Mn5Co3N2 (Pmm2)

The starting structure is that of Mn4N (Pm-3m), with 3/8 of the Mn replaced by Co in one ordered arrangement.

Structure relaxed by LDA in the program Quantum ESPRESSO. Relaxed separately: the machine-learned potential PET-OMat-S.

Computing times, on virtual CPUs of a shared server
Method | k-points | One run
LDA (Quantum ESPRESSO) | 8×6×6 | 4.2 min on 16 CPUs
PET-OMat-S | n/a | under 1 s on 1 CPU
One run is the wall time to compute the 10-atom cell from scratch, at fixed geometry with those k-points, plus any analysis of its bands, orbitals and charges, which differs between methods.

The formation energy's elemental references include antiferromagnetic fcc Mn. The spins were started parallel, and another order may lie lower. The k-mesh alone can make changes of about 3% in the density of states, so its trend here is hardly resolved.

The crystal is orthorhombic (Pmm2). Its primitive cell in POSCAR format:
Mn5Co3N2
1.0
0 3.6374 0
5.165 0 0
0 0 -5.169
N Mn Co
2 5 3
Direct
0.5 0 0.5002
0.5 0.5 0.9919
0 0 0.0009
0.5 0.2491 0.2474
0.5 0.7509 0.2474
0 0.5 0.501
0 0.5 0.0181
0 0 0.4945
0.5 0.7527 0.7493
0.5 0.2473 0.7493

Formation energy (eV/atom): PET-OMat-S gives −0.129
Volume per atom (Å³): PET-OMat-S gives 10.67
Bulk modulus (GPa): PET-OMat-S gives 140

Local-orbital PBEsol in the program CP2K has no result, as it didn't converge within the allowed steps.

At 0 K, PET-OMat-S finds no imaginary vibration in a supercell of 80 atoms.